V3O (I-42m)

This crystal was derived from V3S (I-42m) by replacing S by O.

Structure relaxed by r2SCAN in our DFT code. Also run on that structure: the hybrid HSE06 (our DFT code). Relaxed separately: PBEsol (our DFT code) and the machine-learned potential PET-OMAD-S.

Computing times, on virtual CPUs of a shared AMD EPYC server
Method | k-points | One run
r2SCAN (our DFT code) | 7×7×7 | 2.2 min on 1 CPU
r2SCAN (VASP) | 7×7×7 | not given
PBEsol (our DFT code) | 7×7×7 | 71 s on 1 CPU
r2SCAN+D3(BJ)-ATM (our DFT code) | 7×7×7 | 85 s on 1 CPU
HSE06 (our DFT code) | 7×7×7 | 95 s on 12 CPUs
PET-OMAD-S | n/a | under 1 s on 1 CPU
PBEsol+DMFT (w2dynamics) | 10×10×10 | not given
One run is the wall time to compute the 16-atom cell from scratch, at fixed geometry with those k-points, plus any analysis of its bands, orbitals and charges, which differs between methods. DMFT's k-points and times are for primitive cells, which can have fewer atoms, and one run covers its bands and all the iterations of its loop.

A machine-learned potential finds that this structure, once disturbed, distorts and gains at least 146 meV per atom. HSE06 tends to make a metal's bands too wide and its moments too large, so a GGA is often nearer to measurement. The density of states is a broadened average over interpolated bands, and can be 20% or more from the value at the Fermi level itself.

Tetragonal, I-42m (No. 121), with a = 9.333 Å, c = 4.113 Å
O 8g (0.243, 1/2, 0)
V 8f (0, 0.347, 0), 8i (0.094, 0.094, 0.757), 8i (0.197, 0.197, 0.317)

Property | Method and value
Formation energy (eV/atom) | r2SCAN gives −0.685, PBEsol gives −0.679
Volume per atom (Å³) | r2SCAN gives 11.20, PBEsol gives 10.93, PET-OMAD-S gives 11.08
Bulk modulus (GPa) | PET-OMAD-S gives 162
Density of states within 0.4 eV of E_F (states/eV per atom) | r2SCAN gives 0.73, HSE06 gives 0.50, PBEsol gives 0.77
Highest phonon at Γ (cm⁻¹) | PBEsol gives 486, PET-OMAD-S gives 462

It has no band gap in r2SCAN, and the states at the Fermi level are mainly V d. It has none in HSE06 either. Dynamical mean-field theory (PBEsol+DMFT in w2dynamics; U = 5.8 eV and J = 0.64 eV on V d; a static U of 8 eV on O p) describes the paramagnet at 600 K. Such results depend on U and J, and some true Mott insulators stay metals. The paramagnet is a Fermi liquid. It has a mass enhancement of 1.4 and no large unscreened d moment.

At 0 K, PBEsol finds almost no stiffness against one strain.